Relaxed structures: Ba6N2SbBi

In Ba6N2SbBi, one N atom in 6 was replaced by C or O. All runs used one cell of 30 atoms, in which the atoms and the lattice relaxed.

O substituting for N in Ba6N2SbBi (P-6m2), 1 in 6, relaxed in PBE (Quantum ESPRESSO) (doubtful):
{"group": "R3", "cell": {"a": 13.287, "c": 20.009}, "sites": [["Ba", "9b", 0.0001, 0.8408, 0.8312], ["Ba", "9b", 0.0006, 0.8419, 0.168], ["Ba", "9b", 0.0007, 0.1587, 0.3337], ["Ba", "9b", 0.1584, 0.1576, 0.4997], ["Ba", "9b", 0.159, 0.0006, 0.6655], ["Ba", "9b", 0.1597, 0.0001, 0.0024], ["Bi", "9b", 0.002, 0.6677, 0.6673], ["N", "3a", 0, 0, 0.0805], ["N", "3a", 0, 0, 0.2494], ["N", "3a", 0, 0, 0.4166], ["N", "3a", 0, 0, 0.584], ["N", "3a", 0, 0, 0.7527], ["O", "3a", 0, 0, 0.9167], ["Sb", "9b", 0.001, 0.3321, 0.8323]]}
